Relaxed structures from a DFT study of interstitial W in PbTiO3 (P4mm)

They can include metastable forms and reference structures, such as a clean host or a free molecule. Learned potentials proposed many of the starting structures, and made any amorphous part.

A periodic cell (O69Pb23Ti23W, charge +1, atomic moments summing to 2.7 μB), relaxed in r2SCAN:
116
Lattice="-11.5269 3.8423 0 0 -11.5269 4.4826 -3.8423 7.6846 8.9651" pbc="T T T"
O -3.867 -1.959 1.658
O -9.577 -0.02 1.664
O -5.747 -0.007 1.678
O -7.662 1.893 1.662
O -3.869 1.956 1.658
O -2.058 0 1.832
O -11.531 1.789 1.838
O -9.478 3.844 1.831
W -11.531 3.842 1.973
Ti -9.603 -1.906 2.125
Ti -5.76 -1.925 2.132
Ti -5.766 1.921 2.134
Ti -1.975 -1.968 2.214
Ti -9.559 1.875 2.211
Ti -1.972 1.967 2.208
O -9.659 -5.803 3.822
O -5.78 -5.779 3.89
O -1.908 -5.758 3.893
O -9.618 -1.919 3.886
O -5.748 -1.928 3.895
O -5.764 1.917 3.898
O -2.019 -2.01 3.974
O -9.517 1.834 3.971
O -2.017 2.006 3.968
O -9.524 5.851 3.97
Pb -7.65 -7.675 4.577
Pb -3.855 -7.666 4.595
Pb -3.861 -3.851 4.601
Pb -11.525 -3.799 4.566
Pb -7.667 -3.827 4.593
Pb -11.537 -0.015 4.597
Pb -7.675 -0.017 4.587
Pb -3.865 -0.015 4.596
Pb -7.694 3.815 4.577
Pb -3.859 3.823 4.562
Pb -11.538 3.833 4.833
O -1.951 -7.662 6.147
O -7.665 -5.726 6.146
O -9.578 -3.818 6.145
O -5.787 -7.675 6.168
O -3.856 -5.759 6.191
O -1.929 -3.854 6.206
O -5.764 -3.831 6.199
O -11.53 -1.928 6.169
O -7.679 -1.911 6.183
O -3.853 -1.924 6.213
O -9.609 -0.011 6.186
O -5.755 -0.002 6.188
O -11.534 1.914 6.19
O -7.68 1.911 6.191
O -3.854 1.927 6.187
O -13.457 3.837 6.194
O -9.608 3.839 6.181
O -5.774 3.83 6.167
O -11.534 5.764 6.182
O -7.691 5.766 6.174
O -13.454 7.68 6.176
O -11.528 -5.633 6.31
Ti -5.775 -5.762 6.639
Ti -1.926 -5.78 6.634
Ti -1.951 -1.951 6.643
Ti -9.606 -1.927 6.626
Ti -9.583 1.89 6.623
Ti -5.766 1.911 6.635
Ti -5.792 5.735 6.561
Ti -13.482 5.781 6.627
Ti -9.59 5.793 6.617
Ti -9.56 -5.713 6.692
Ti -5.775 -1.917 6.654
O -5.707 5.816 8.325
O -13.503 9.659 8.329
O -5.792 -5.771 8.403
O -13.445 -1.952 8.398
O -9.614 -1.941 8.387
O -5.775 -1.915 8.417
O -13.46 1.903 8.403
O -9.597 1.897 8.381
O -5.752 1.921 8.393
O -13.481 5.782 8.384
O -9.593 5.785 8.375
Pb -7.696 -3.831 9.047
Pb -3.844 -3.845 8.968
Pb -11.512 -0.004 9.038
Pb -7.71 0.028 9.049
Pb -3.843 0.029 9.039
Pb -11.516 -3.85 9.054
Pb -7.694 3.836 9.07
Pb -3.844 3.824 9.056
Pb -11.499 3.868 9.051
Pb -11.518 7.684 9.072
Pb -7.723 7.689 9.057
O -3.844 -5.744 10.631
O -5.743 -3.84 10.631
O -11.523 -1.924 10.636
O -7.699 -1.907 10.645
O -3.843 -1.936 10.612
O -13.469 -0.002 10.619
O -9.622 -0.002 10.638
O -5.762 0.017 10.628
O -11.52 1.917 10.615
O -7.695 1.904 10.647
O -3.842 1.924 10.643
O -9.617 3.83 10.634
O -5.796 3.82 10.63
O -13.445 3.857 10.614
O -11.518 5.753 10.633
O -9.604 -3.832 10.668
Ti -13.42 -1.948 11.047
Ti -5.798 -1.873 11.025
Ti -13.413 1.962 11.019
Ti -9.61 -1.91 11.1
Ti -9.601 1.919 11.095
Ti -5.764 1.936 11.096
Pb -3.852 -3.812 12.573
O -5.703 -1.962 12.792
O -9.611 -1.909 12.86

A periodic cell (O69Pb23Ti23W, charge +3, atomic moments summing to 0.8 μB), relaxed in r2SCAN:
116
Lattice="-11.5269 3.8423 0 0 -11.5269 4.4826 -3.8423 7.6846 8.9651" pbc="T T T"
Pb -11.487 3.785 0.137
O -3.853 -1.93 1.705
O -9.646 -0.007 1.675
O -5.791 -0.016 1.695
O -1.933 0.001 1.731
O -11.535 1.926 1.683
O -7.698 1.897 1.695
O -3.861 1.902 1.734
O -9.613 3.83 1.715
Ti -9.542 -1.85 2.17
Ti -5.777 -1.945 2.158
Ti -1.928 -1.9 2.166
Ti -9.608 1.913 2.156
Ti -5.779 1.909 2.174
Ti -1.965 1.889 2.214
O -9.564 -5.836 3.874
O -5.763 -5.77 3.891
O -2.037 -5.706 3.882
O -9.554 -1.868 3.925
O -5.798 -1.949 3.915
O -1.932 -1.946 3.924
O -9.619 1.893 3.911
O -5.784 1.899 3.933
O -9.593 5.744 3.933
O -1.956 1.9 3.969
Pb -3.875 -0.021 4.518
Pb -7.686 -7.704 4.595
Pb -3.925 -7.644 4.631
Pb -7.696 -3.86 4.596
Pb -3.88 -3.842 4.591
Pb -11.525 -0.019 4.57
Pb -7.68 -0.002 4.589
Pb -11.521 3.83 4.56
Pb -3.86 3.847 4.561
Pb -7.709 3.853 4.572
Pb -11.517 -3.839 4.867
O -11.531 1.905 6.142
O -11.518 5.766 6.127
O -13.449 7.698 6.128
O -5.778 -7.698 6.196
O -1.944 -7.702 6.202
O -11.545 -5.768 6.222
O -7.698 -5.779 6.196
O -3.872 -5.77 6.2
O -5.79 -3.854 6.209
O -1.941 -3.864 6.171
O -9.607 -3.849 6.215
O -11.539 -1.928 6.205
O -7.694 -1.925 6.205
O -3.865 -1.913 6.202
O -9.612 0 6.194
O -5.758 -0.012 6.201
O -7.705 1.926 6.167
O -3.855 1.899 6.151
O -13.477 3.832 6.151
O -9.625 3.842 6.155
O -5.764 3.859 6.152
O -7.692 5.759 6.16
Ti -13.404 5.81 6.514
Ti -1.962 -5.762 6.636
Ti -1.896 -1.962 6.567
Ti -9.587 -1.885 6.643
Ti -9.621 1.937 6.6
Ti -5.806 1.968 6.567
Ti -9.597 5.775 6.589
Ti -5.76 5.777 6.585
Ti -9.6 -5.792 6.659
Ti -5.794 -5.766 6.658
Ti -5.801 -1.95 6.652
Pb -3.774 0.076 8.089
O -5.739 1.919 8.333
O -13.472 1.957 8.332
O -13.49 5.728 8.287
O -5.736 5.775 8.344
O -5.774 -5.754 8.416
O -13.481 -1.902 8.393
O -9.597 -1.882 8.404
O -5.749 -1.886 8.422
O -9.627 1.95 8.366
O -9.623 5.76 8.358
O -13.486 9.604 8.362
Pb -7.729 -3.873 9.022
Pb -3.799 -3.912 8.969
Pb -11.505 -3.816 9.045
Pb -11.502 -0.021 9.019
Pb -7.767 0.069 8.972
Pb -11.499 3.862 9.006
Pb -7.727 3.903 9.018
Pb -3.852 3.885 9.017
Pb -11.509 7.709 9.04
Pb -7.761 7.638 9.106
O -3.836 -5.752 10.619
O -9.608 -3.84 10.623
O -5.77 -3.828 10.597
O -11.52 -1.931 10.631
O -7.691 -1.902 10.594
O -13.408 -0.025 10.602
O -9.618 0.024 10.629
O -11.522 1.953 10.612
O -7.729 1.984 10.597
O -9.638 3.859 10.624
O -5.754 3.874 10.626
O -11.548 5.75 10.638
O -3.83 -2.02 10.652
O -5.883 0.034 10.655
O -3.872 1.857 10.765
O -13.534 3.833 10.753
Ti -3.952 -0.084 10.928
Ti -13.455 -1.922 11.077
Ti -9.62 -1.912 11.077
W -5.793 -1.928 11.112
Ti -13.349 1.834 11.09
Ti -9.613 1.93 11.093
Ti -5.872 2.043 11.097
O -9.612 -1.935 12.837
O -5.87 -2.009 12.855

A periodic cell (O69Pb23Ti23W, charge +5, atomic moments summing to 0.9 μB), relaxed in r2SCAN:
116
Lattice="-11.5269 3.8423 0 0 -11.5269 4.4826 -3.8423 7.6846 8.9651" pbc="T T T"
Pb -11.522 3.823 0.101
O -3.818 -1.929 1.696
O -9.639 0.01 1.662
O -5.781 -0.015 1.68
O -1.912 -0.001 1.722
O -11.531 1.934 1.659
O -7.706 1.924 1.658
O -3.85 1.903 1.739
O -9.637 3.862 1.687
Ti -9.512 -1.834 2.038
Ti -5.747 -1.947 2.128
Ti -9.625 1.932 2.141
Ti -1.908 -1.922 2.179
Ti -5.778 1.882 2.162
Ti -1.979 1.853 2.27
O -9.527 -2.025 3.79
O -5.706 -5.787 3.912
O -5.806 -1.961 3.883
O -1.907 -1.94 3.935
O -9.64 1.917 3.897
O -5.792 1.872 3.924
O -2.023 -5.67 3.989
O -1.97 1.836 4.03
O -9.582 5.734 3.983
Pb -7.741 -3.829 4.544
Pb -3.876 3.799 4.531
Pb -7.659 -7.73 4.59
Pb -3.913 -7.671 4.629
Pb -3.885 -3.838 4.623
Pb -3.872 -0.077 4.587
Pb -11.547 -0.015 4.594
Pb -7.68 -0.045 4.564
Pb -11.536 3.789 4.609
Pb -7.714 3.8 4.553
Pb -11.614 -3.797 5.015
O -5.797 -7.704 6.146
O -7.707 1.89 6.146
O -5.767 3.819 6.15
O -7.678 5.76 6.137
O -13.474 7.69 6.096
O -11.563 -5.752 6.244
O -7.749 -5.764 6.178
O -3.884 -5.772 6.228
O -9.657 -3.859 6.226
O -5.796 -3.852 6.233
O -1.951 -3.847 6.237
O -7.707 -1.974 6.171
O -5.794 -0.054 6.208
O -9.608 -0.032 6.178
O -3.863 1.841 6.182
O -11.539 1.886 6.194
O -9.618 3.822 6.19
O -11.513 5.779 6.166
O -1.961 -7.709 6.308
O -11.549 -1.913 6.278
O -3.861 -1.917 6.346
O -13.469 3.802 6.287
Ti -13.407 5.809 6.523
Ti -5.828 -5.774 6.618
Ti -9.607 1.913 6.601
Ti -5.812 1.919 6.555
Ti -5.768 5.709 6.564
Ti -9.573 5.766 6.585
Ti -9.62 -5.804 6.709
Ti -1.992 -5.745 6.67
Ti -5.81 -1.959 6.714
Ti -9.57 -1.897 6.659
Ti -13.421 1.877 6.695
Pb -3.761 0.195 8.248
O -5.742 1.878 8.323
O -13.505 5.828 8.296
O -5.729 5.759 8.326
O -13.509 9.576 8.323
O -5.808 -5.786 8.38
O -13.513 -1.877 8.43
O -9.564 -1.867 8.424
O -9.566 1.88 8.37
O -9.566 5.748 8.356
O -5.896 -1.899 8.491
O -13.378 1.868 8.485
Pb -3.845 -4.015 8.858
Pb -7.786 -3.94 8.949
Pb -7.746 0.13 8.949
Pb -11.372 3.923 8.92
Pb -11.412 -0.092 8.957
Pb -3.853 3.934 8.991
Pb -11.494 7.738 8.999
Pb -11.523 -3.844 9.066
Pb -7.644 3.869 9.057
Pb -7.714 7.636 9.093
O -3.935 -1.857 10.295
O -13.566 3.906 10.311
O -5.767 -3.85 10.546
O -3.868 -5.766 10.578
O -9.578 -3.823 10.633
O -11.535 -1.921 10.629
O -7.659 -1.862 10.633
O -13.482 -0.009 10.612
O -9.611 0.013 10.616
O -9.562 3.825 10.617
O -11.5 5.717 10.563
Ti -13.316 1.836 10.652
O -7.643 1.882 10.659
O -11.493 1.962 10.666
O -5.707 3.83 10.68
O -5.632 -0.011 10.836
O -3.836 1.748 10.84
W -5.801 -1.988 10.906
Ti -13.485 -1.928 11.041
Ti -9.647 -1.902 11.07
Ti -9.558 1.919 11.117
Ti -5.789 1.994 11.199
Ti -3.656 -0.19 11.298
O -13.937 2.382 12.312
O -5.747 -2.108 12.669
O -9.65 -1.892 12.832

A periodic cell (O36Pb12Ti12W, charge +4), relaxed in r2SCAN:
61
Lattice="7.6846 -3.8423 4.4826 3.8423 7.6846 -4.4826 -3.8423 7.6846 4.4826" pbc="T T T"
Pb 3.844 7.622 -3.957
O 3.799 5.777 -2.615
Ti 5.748 5.721 -2.232
O 1.864 2.047 -0.543
O 1.775 5.749 -0.466
O 5.754 5.771 -0.475
O 1.789 9.639 -0.489
Pb 7.741 3.84 0.024
Pb 3.607 11.422 -0.012
Pb 3.772 3.9 0.101
Pb 3.725 7.612 0.131
Pb -0.021 7.686 0.133
Pb -0.027 11.582 0.109
Pb -0.032 3.869 0.175
O 7.685 1.96 1.637
O 7.712 5.749 1.601
O 5.784 7.682 1.624
O 5.762 0.002 1.734
O 3.777 1.981 1.724
O 5.692 3.862 1.708
O 3.743 9.566 1.673
O 1.904 0.009 1.782
O -0.063 1.914 1.795
O 9.591 3.854 1.778
O -0.077 5.818 1.803
O 3.77 5.764 1.82
O 1.852 7.674 1.78
O -0.046 9.593 1.77
O 1.862 11.518 1.769
O 1.834 3.891 1.866
Ti 5.792 1.91 2.02
Ti 5.826 5.785 2.04
Ti 5.644 9.544 1.977
Ti 1.877 1.947 2.232
Ti 9.522 5.799 2.232
Ti 1.865 9.615 2.227
Ti 9.518 1.932 2.254
Ti 1.832 5.817 2.268
O 6.074 -2.271 3.469
O 5.722 1.993 3.801
Pb 4.071 3.838 3.763
O 5.833 5.752 3.811
O 5.663 9.671 3.759
O 1.961 1.845 3.983
O -1.926 5.694 4.038
O 1.893 9.603 4.001
O 1.849 5.827 4.109
Pb 3.999 7.837 4.391
Pb 3.823 0.066 4.505
Pb -0.223 7.867 4.506
O 1.87 3.771 5.888
O 3.919 5.773 5.928
W 1.867 5.789 6.173
O 5.725 7.754 6.167
O 5.688 0.028 6.261
O 3.801 2.09 6.29
O -0.025 5.729 6.287
O 5.574 3.901 6.435
Ti 5.8 5.889 6.646
Ti 5.723 1.923 6.758
Ti 3.57 4.063 6.807

A periodic cell (O36Pb12Ti12W, charge +3, atomic moments summing to 0.9 μB), relaxed in r2SCAN:
61
Lattice="7.6846 -3.8423 4.4826 3.8423 7.6846 -4.4826 -3.8423 7.6846 4.4826" pbc="T T T"
O 3.915 5.815 -2.893
Ti 5.783 5.803 -2.477
O 1.719 6.31 -0.996
O 1.69 9.109 -0.991
O 5.786 5.69 -0.705
Pb 7.613 3.99 -0.554
O 1.997 2.056 -0.487
Pb 3.759 7.689 0.04
Pb 0.094 11.394 0.01
Pb 3.867 3.851 0.052
Pb 0.064 4.01 0.055
Pb -0.132 7.662 0.604
O 9.64 3.872 1.178
O 0.09 1.938 1.639
O 7.655 1.992 1.632
O 7.654 5.716 1.581
O 1.973 11.487 1.647
O 5.761 0.031 1.728
O 2.042 0.056 1.659
Ti 9.716 1.93 1.732
O 3.931 2.071 1.681
O 1.94 3.927 1.677
O 3.893 5.75 1.727
O 5.8 7.704 1.683
O 3.861 9.585 1.736
O 0.028 5.774 1.847
Ti 9.726 5.82 1.75
O 1.926 7.674 1.772
O 0.023 9.621 1.779
Ti 1.987 1.993 2.103
O 6.041 3.887 2.067
Ti 5.794 1.932 2.246
Ti 5.773 5.853 2.231
Ti 1.966 9.632 2.204
Ti 5.801 9.557 2.219
Ti -1.931 5.702 2.277
Ti 2.006 5.744 2.272
W 8.095 3.864 2.49
O 2.01 1.989 3.872
O 5.803 -1.737 3.976
O 5.738 1.812 4.021
O -1.881 5.724 4.037
O 2.02 5.696 4.032
O 5.737 5.964 4
O 5.788 9.438 3.993
O 1.942 9.794 3.952
Pb -3.606 7.748 4.4
Pb 3.776 0.106 4.495
Pb 3.865 7.646 4.544
Pb 0.133 3.848 4.606
Pb 0.094 7.728 4.636
Pb 3.866 3.822 4.688
O 0.068 5.723 6.192
O 5.799 7.717 6.231
O 5.794 0.015 6.258
O 3.863 1.907 6.276
O 1.946 3.835 6.323
O 3.877 5.806 6.277
O 5.737 3.862 6.434
Ti 1.989 5.84 6.675
Ti 5.767 5.869 6.718

A periodic cell (O36Pb12Ti12W, charge +6), relaxed in HSE06:
61
Lattice="7.6846 -3.8423 4.4826 3.8423 7.6846 -4.4826 -3.8423 7.6846 4.4826" pbc="T T T"
O 3.821 5.513 -2.479
Ti 5.812 5.835 -2.388
Ti 1.922 9.475 -2.16
O 5.839 5.655 -0.659
O 1.761 5.758 -0.521
O 1.946 9.458 -0.401
Pb 11.34 3.836 0.09
Pb 3.98 7.403 0.078
Pb -0.063 3.728 0.193
Pb 7.551 3.835 0.172
Pb 7.679 7.518 0.165
Pb 3.747 3.799 0.621
O -0.152 9.669 1.443
O 1.726 11.547 1.393
O 5.675 -0.019 1.637
O 1.844 -0.035 1.715
O 7.633 1.805 1.74
O -0.051 5.705 1.72
O 1.856 7.616 1.75
Ti 2.039 9.43 1.707
O 3.827 9.587 1.745
O -0.057 1.842 1.795
O 3.766 1.875 1.824
O 9.607 3.752 1.781
O 3.8 5.703 1.836
O 5.752 7.574 1.803
O 1.853 3.767 1.894
O 5.684 3.763 1.859
O 7.65 5.639 1.921
Ti 5.738 9.611 2.091
Ti 9.503 1.895 2.238
Ti 1.822 5.729 2.233
Ti 1.821 1.81 2.301
Ti 5.736 1.786 2.284
Ti 5.731 5.715 2.35
Ti 0.209 11.286 2.396
O 1.412 10.038 3.348
O -1.976 9.435 3.637
O 5.714 -2.009 3.808
O -2.026 5.79 3.811
Pb 7.644 7.828 3.846
O 5.824 9.568 3.83
O 5.784 1.734 4.009
O 1.868 1.793 4.028
O 1.843 5.778 3.953
O 5.616 5.839 4.092
Pb 7.714 3.595 4.431
Pb 3.664 3.615 4.452
Pb 0.017 3.89 4.466
Pb 3.674 7.733 4.455
Pb -0.048 7.722 4.557
O 1.948 3.823 6.107
O 5.707 3.824 6.063
O -0.046 5.682 6.103
O 3.819 5.856 6.097
O 3.817 1.834 6.157
O 5.697 -0.12 6.354
W 5.613 5.629 6.375
O 5.929 7.604 6.376
Ti 5.745 1.822 6.576
Ti 1.808 5.724 6.569

A periodic cell (O36Pb12Ti12W, charge +5, net moment 1 μB), relaxed in HSE06:
61
Lattice="7.6846 -3.8423 4.4826 3.8423 7.6846 -4.4826 -3.8423 7.6846 4.4826" pbc="T T T"
O 3.807 5.551 -2.653
Ti 5.792 5.802 -2.412
Ti 1.911 9.483 -2.196
O 5.746 5.586 -0.688
O 1.811 5.768 -0.542
O 1.922 9.473 -0.449
Pb 0.069 7.477 -0.046
Pb 11.366 3.818 0.111
Pb 3.935 7.44 0.104
Pb -0.051 3.732 0.196
Pb 7.539 3.823 0.174
Pb 7.658 7.523 0.165
Pb 3.743 3.799 0.648
O 1.794 11.548 1.407
O -0.16 9.602 1.494
O 1.847 -0.039 1.716
O 5.693 -0.015 1.65
O 7.635 1.822 1.735
O -0.046 5.714 1.701
O 1.865 7.622 1.714
O 3.828 9.58 1.718
O -0.054 1.842 1.782
O 3.769 1.865 1.849
O 9.591 3.758 1.769
O 3.795 5.7 1.849
O 5.738 7.573 1.787
Ti 2.007 9.491 1.788
O 1.85 3.768 1.906
O 5.681 3.765 1.873
O 7.638 5.653 1.888
Ti 5.721 9.6 2.086
Ti 9.542 1.887 2.217
Ti 1.827 5.756 2.233
Ti 1.821 1.802 2.3
Ti 5.75 1.794 2.295
Ti 5.734 5.725 2.349
Ti 0.205 11.272 2.449
O 1.52 9.955 3.455
O -2.019 9.403 3.665
O 5.724 -1.997 3.814
O -2.016 5.786 3.779
O 5.8 9.556 3.824
Pb 7.693 7.876 3.908
O 5.784 1.73 4.02
O 1.858 1.782 4.028
O 1.833 5.809 3.952
O 5.639 5.834 4.083
Pb 3.665 3.65 4.464
Pb -0.004 3.876 4.484
Pb 3.693 7.738 4.476
Pb -0.032 7.721 4.58
O 5.679 3.819 6.048
O 3.806 1.82 6.143
O 1.941 3.819 6.108
O -0.036 5.703 6.116
O 3.819 5.822 6.074
O 5.698 -0.11 6.313
W 5.626 5.635 6.396
O 5.872 7.585 6.37
Ti 5.745 1.837 6.536
Ti 1.817 5.724 6.578

A periodic cell (O36Pb12Ti12W, charge +4), relaxed in HSE06:
61
Lattice="7.6846 -3.8423 4.4826 3.8423 7.6846 -4.4826 -3.8423 7.6846 4.4826" pbc="T T T"
O 3.79 5.535 -2.634
Ti 5.794 5.757 -2.375
Ti 1.927 9.495 -2.215
O 5.763 5.6 -0.651
O 1.813 5.775 -0.556
O 1.966 9.465 -0.476
Pb 11.408 3.822 0.102
Pb 3.921 7.469 0.107
Pb -0.055 3.735 0.212
Pb 7.557 3.827 0.179
Pb 7.67 7.55 0.157
Pb 3.749 3.807 0.613
O -0.091 9.579 1.354
O 1.756 11.522 1.414
O 1.848 -0.067 1.743
O 5.68 -0.012 1.689
O 7.598 1.876 1.745
O 9.586 3.779 1.732
O -0.025 5.685 1.699
O 1.856 7.613 1.715
O 3.806 9.581 1.73
O -0.033 1.836 1.759
O 3.77 1.859 1.818
O 3.788 5.709 1.834
O 5.728 7.575 1.775
Ti 1.964 9.486 1.777
O 1.857 3.763 1.889
O 5.657 3.773 1.854
O 7.637 5.649 1.873
Ti 5.703 9.6 2.093
Ti 9.529 1.915 2.203
Ti 1.834 5.744 2.234
Ti 1.841 1.802 2.307
Ti 5.732 1.804 2.3
Ti 5.729 5.731 2.334
Ti 0.041 11.259 2.35
O 1.377 9.967 3.409
O -2.017 9.326 3.73
O 5.756 -2.002 3.84
O -2.009 5.785 3.78
Pb 7.746 7.89 3.82
O 5.794 9.549 3.829
O 5.768 1.74 4.028
O 1.849 1.774 4.027
O 1.847 5.792 3.958
O 5.631 5.829 4.064
Pb 7.72 3.634 4.437
Pb 0.009 3.871 4.513
Pb 3.734 3.748 4.558
Pb -0.034 7.681 4.615
Pb 3.725 7.676 4.558
O 5.723 3.779 6.039
O 1.927 3.805 6.136
O -0.033 5.676 6.144
O 3.813 5.81 6.1
O 3.802 1.79 6.183
O 5.702 -0.111 6.296
O 5.78 7.657 6.326
Ti 5.765 1.917 6.521
W 5.752 5.693 6.474
Ti 1.886 5.719 6.598

A periodic cell (O36Pb12Ti12W, charge +3, net moment 1 μB), relaxed in HSE06:
61
Lattice="7.6846 -3.8423 4.4826 3.8423 7.6846 -4.4826 -3.8423 7.6846 4.4826" pbc="T T T"
O 3.78 5.634 -2.692
Ti 5.776 5.777 -2.28
O 1.795 1.789 -0.697
O 5.769 5.737 -0.557
O 1.812 5.751 -0.603
O 1.872 9.565 -0.594
Pb 0.077 7.576 0.029
Pb 7.556 3.831 0.147
Pb 11.422 3.777 0.119
Pb 7.639 7.595 0.091
Pb 3.775 11.494 0.1
Pb -0.054 3.781 0.159
Pb 3.857 7.543 0.153
Pb 3.815 3.791 0.465
O 1.846 -0.059 1.748
O 5.697 -0.046 1.72
O -0.033 1.85 1.717
O 7.589 1.902 1.714
O 9.558 3.796 1.689
O -0.023 5.703 1.68
O 1.923 7.576 1.682
O 0.001 9.446 1.744
O 3.8 9.546 1.675
O 3.778 1.856 1.791
O 1.872 3.766 1.786
O 5.702 3.787 1.819
O 3.809 5.674 1.815
O 7.629 5.705 1.778
O 5.719 7.597 1.781
O 1.808 11.458 1.796
Ti -0.138 11.372 1.998
Ti 1.969 9.459 2.145
Ti 5.687 9.6 2.09
Ti 5.721 1.827 2.247
Ti 9.462 1.953 2.158
Ti 1.852 5.711 2.211
Ti 9.605 5.692 2.164
Ti 1.84 1.838 2.253
Ti 5.729 5.713 2.298
Pb 7.724 7.813 3.655
O -2.009 5.704 3.763
O 5.77 9.569 3.829
O 5.764 -2.017 3.862
O 1.81 5.755 3.936
O 1.941 9.46 3.87
O 1.838 1.832 3.978
O 5.755 1.804 3.975
O 5.783 5.771 4.043
Pb 3.716 3.761 4.548
Pb 3.693 7.725 4.538
Pb -0.01 7.63 4.658
O 1.86 3.791 6.122
O 5.702 3.786 6.077
O 3.771 5.702 6.108
O 5.702 -0.074 6.193
O 3.78 1.818 6.153
O -0.061 5.696 6.193
O 5.622 7.683 6.207
Ti 5.77 1.926 6.505
W 5.694 5.694 6.531
Ti 1.886 5.702 6.62

A periodic cell (O36Pb12Ti12W, charge +2), relaxed in HSE06:
61
Lattice="7.6846 -3.8423 4.4826 3.8423 7.6846 -4.4826 -3.8423 7.6846 4.4826" pbc="T T T"
Pb 3.756 7.597 -4.372
O 3.784 5.648 -2.629
Ti 5.764 5.771 -2.258
O 1.818 1.793 -0.782
O 1.802 5.791 -0.555
O 1.869 9.581 -0.643
O 5.76 5.743 -0.542
Pb -0.044 3.778 0.135
Pb 7.594 3.842 0.148
Pb 0.074 7.538 0.065
Pb 7.632 7.585 0.108
Pb 3.753 11.484 0.118
Pb 3.843 7.576 0.164
Pb 3.829 3.823 0.445
O 1.849 -0.058 1.728
O 5.71 -0.043 1.718
O -0.023 1.843 1.673
O 7.596 1.931 1.716
O 9.579 3.789 1.662
O -0.026 5.711 1.687
O 7.648 5.67 1.685
O 1.936 7.582 1.726
O 5.677 7.606 1.685
O 3.79 9.552 1.684
O 3.778 1.855 1.784
O 1.861 3.774 1.789
O 0.037 9.425 1.834
O 5.718 3.828 1.869
O 3.83 5.699 1.896
O 1.818 11.462 1.854
Ti -0.136 11.376 1.958
Ti 9.601 5.694 2.115
Ti 5.699 9.581 2.08
Ti 1.84 1.849 2.232
Ti 5.725 1.842 2.227
Ti 9.479 1.946 2.201
Ti 1.846 5.716 2.228
Ti 1.955 9.469 2.208
Ti 5.734 5.729 2.318
Pb 7.668 7.693 3.734
O 5.78 -2.037 3.837
O -2.018 5.702 3.762
O 5.79 9.543 3.815
O 5.782 1.817 3.948
O 1.946 9.467 3.94
O 1.804 1.846 3.954
O 1.782 5.756 3.951
O 5.805 5.801 4.112
Pb 3.706 3.714 4.527
Pb 3.68 7.729 4.569
Pb -0.04 7.628 4.655
O 5.699 3.76 6.047
O 5.753 -0.076 6.101
O 3.77 1.87 6.061
O 1.842 3.782 6.114
O 3.757 5.68 6.072
O -0.067 5.703 6.193
O 5.596 7.713 6.318
W 5.698 5.687 6.446
Ti 5.736 1.887 6.51
Ti 1.881 5.69 6.596

A periodic cell (O36Pb12Ti12W, charge +1, net moment 3 μB), relaxed in HSE06:
61
Lattice="7.6846 -3.8423 4.4826 3.8423 7.6846 -4.4826 -3.8423 7.6846 4.4826" pbc="T T T"
O 3.837 5.627 -2.61
W 3.837 7.674 -2.482
Ti 5.798 5.724 -2.26
O 1.849 1.891 -0.672
O 1.81 5.65 -0.531
O 5.876 5.656 -0.533
O 1.819 9.694 -0.51
Pb 0.023 3.849 0.128
Pb 7.655 3.848 0.126
Pb 0.018 7.678 0.13
Pb 7.695 7.666 0.12
Pb 0.01 11.538 0.099
Pb 3.825 11.522 0.114
Pb 3.85 3.85 0.167
Pb 3.828 7.654 0.384
O 5.743 0.005 1.644
O 7.66 1.876 1.67
O 3.867 1.95 1.702
O 5.784 3.845 1.734
O 1.954 3.86 1.743
O 0.005 5.752 1.723
O 3.856 5.777 1.732
O 7.68 5.793 1.698
O 1.921 7.681 1.709
O 5.764 7.682 1.687
O -0.002 9.612 1.706
O 3.843 9.587 1.683
O 1.955 11.514 1.685
O 2.042 0.005 1.86
O 0.009 2.038 1.883
O 9.473 3.841 1.881
Ti 1.895 9.643 2.144
Ti 5.768 9.608 2.069
Ti 5.777 1.918 2.16
Ti 9.558 1.879 2.224
Ti 1.899 5.741 2.186
Ti 5.811 5.74 2.172
Ti 9.569 5.795 2.246
Ti 1.97 1.957 2.261
O 5.819 -1.977 3.791
O -1.995 5.82 3.835
O 5.852 9.689 3.802
O 5.808 1.885 3.889
O 1.898 5.777 3.911
O 5.829 5.769 3.9
O 1.912 9.643 3.869
O 2.009 1.981 3.988
Pb 3.863 3.848 4.515
Pb -0.005 7.723 4.599
Pb 3.829 7.709 4.586
O 3.852 1.946 6.137
O 1.937 3.845 6.126
O 5.747 3.841 6.146
O 0.004 5.743 6.131
O 3.831 5.739 6.115
O 5.724 7.671 6.131
O 5.734 0.01 6.177
Ti 1.88 5.798 6.536
Ti 5.788 1.889 6.585
Ti 5.786 5.805 6.555
Pb 3.827 3.887 8.12

A periodic cell (O36Pb12Ti12W, net moment 2 μB), relaxed in HSE06:
61
Lattice="7.6846 -3.8423 4.4826 3.8423 7.6846 -4.4826 -3.8423 7.6846 4.4826" pbc="T T T"
O 3.843 5.621 -2.595
W 3.831 7.669 -2.506
Ti 5.79 5.729 -2.226
O 1.872 1.913 -0.695
O 1.823 5.637 -0.517
O 5.86 5.66 -0.497
O 1.828 9.691 -0.49
Pb 0.027 3.843 0.128
Pb 7.658 3.847 0.136
Pb 0.019 7.683 0.13
Pb 7.707 7.664 0.122
Pb 0.017 11.535 0.104
Pb 3.821 11.535 0.12
Pb 3.835 3.838 0.192
Pb 3.827 7.663 0.364
O 5.736 0.008 1.621
O 3.86 1.948 1.719
O 7.664 1.87 1.664
O 5.797 3.84 1.738
O 0.002 5.732 1.696
O 7.688 5.782 1.697
O 5.788 7.689 1.729
O -0.001 9.636 1.691
O 3.843 9.61 1.742
O 1.951 11.523 1.7
O 1.937 3.848 1.752
O 3.851 5.747 1.787
O 1.883 7.685 1.762
O 2.038 0.001 1.858
O 0.004 2.031 1.883
O 9.466 3.84 1.895
Ti 5.778 9.623 2.069
Ti 5.781 1.911 2.151
Ti 9.569 1.88 2.236
Ti 1.896 5.747 2.192
Ti 5.811 5.75 2.175
Ti 1.896 9.646 2.161
Ti 1.953 1.945 2.283
Ti 9.577 5.789 2.264
O 5.81 -1.97 3.764
O -1.985 5.822 3.803
O 5.862 9.692 3.802
O 5.829 1.858 3.877
O 1.857 5.784 3.914
O 5.856 5.783 3.899
O 1.886 9.663 3.888
O 1.97 1.951 4.007
Pb 3.859 3.852 4.536
Pb -0.006 7.716 4.599
Pb 3.845 7.71 4.577
O 1.899 3.856 6.043
O 3.834 5.794 6.028
O 3.866 1.913 6.051
O 5.798 3.846 6.068
O -0.004 5.755 6.134
O 5.733 7.677 6.115
O 5.738 0.003 6.17
Ti 1.891 5.788 6.513
Ti 5.778 5.801 6.535
Ti 5.781 1.897 6.555
Pb 3.835 3.868 8.204
